Relaxed structures: SiC

Sheets with different numbers of (0001) layers were taken from layered SiC, stacked as in the bulk. Each sheet stands free in vacuum, and its atoms and in-plane lattice relaxed.

SiC (R3m), relaxed in rVV10 (our DFT code):
{"group": "R3m", "cell": {"a": 3.103, "c": 10.367}, "sites": [["C", "3a", 0, 0, 0.1641], ["Si", "3a", 0, 0, 0.8359]]}

A sheet of SiC (R3m), 1 layer, relaxed in rVV10 (our DFT code):
2
Lattice="3.0992 0 0 -1.5496 2.684 0 0 0 13.053" pbc="T T F"
Si 2.324 0.447 6.527
C -0.775 2.237 6.526

A sheet of SiC (R3m), 1 layer, relaxed in LDA (Quantum ESPRESSO):
2
Lattice="3.0656 0 0 -1.5328 2.6549 0 0 0 13.053" pbc="T T F"
Si 2.299 0.442 6.526
C -0.766 2.212 6.526

A sheet of SiC (R3m), 1 layer, relaxed in r2SCAN+rVV10 (VASP):
2
Lattice="3.0762 0 0 -1.5381 2.6641 0 0 0 13.053" pbc="T T F"
Si 2.307 0.444 6.526
C -0.769 2.22 6.526

A sheet of SiC (R3m), 2 layers, relaxed in rVV10 (our DFT code):
4
Lattice="3.1003 0 0 -1.5502 2.685 0 0 0 16.5094" pbc="T T F"
Si 2.325 0.448 6.473
C -0.775 2.237 6.464
C 2.325 0.448 10.043
Si 0.775 1.343 10.038

A sheet of SiC (R3m), 2 layers, relaxed in LDA (Quantum ESPRESSO):
4
Lattice="3.0679 0 0 -1.5339 2.6569 0 0 0 16.5094" pbc="T T F"
C -0.767 2.214 6.637
Si 2.301 0.443 6.66
C 2.301 0.443 9.868
Si 0.767 1.328 9.853

A sheet of SiC (R3m), 2 layers, relaxed in r2SCAN+rVV10 (VASP):
4
Lattice="3.0772 0 0 -1.5386 2.665 0 0 0 16.5094" pbc="T T F"
Si 2.308 0.444 6.53
C -0.769 2.221 6.519
C 2.308 0.444 9.989
Si 0.769 1.333 9.981

A sheet of SiC (R3m), 3 layers, relaxed in rVV10 (our DFT code):
6
Lattice="3.1008 0 0 -1.5504 2.6853 0 0 0 19.9658" pbc="T T F"
Si 2.325 0.448 6.422
C -0.775 2.238 6.413
C 2.325 0.448 9.981
Si 0.775 1.343 9.984
Si -0.775 2.238 13.546
C 0.775 1.343 13.551

A sheet of SiC (R3m), 3 layers, relaxed in LDA (Quantum ESPRESSO):
6
Lattice="3.0686 0 0 -1.5343 2.6574 0 0 0 19.9658" pbc="T T F"
C -0.767 2.215 6.73
Si 2.301 0.443 6.753
C 2.301 0.443 9.973
Si 0.767 1.329 9.981
C 0.767 1.329 13.237
Si -0.767 2.215 13.223

A sheet of SiC (R3m), 3 layers, relaxed in r2SCAN+rVV10 (VASP):
6
Lattice="3.0775 0 0 -1.5388 2.6652 0 0 0 19.9658" pbc="T T F"
Si 2.308 0.444 6.516
C -0.769 2.221 6.505
C 2.308 0.444 9.982
Si 0.769 1.333 9.985
C 0.769 1.333 13.459
Si -0.769 2.221 13.45
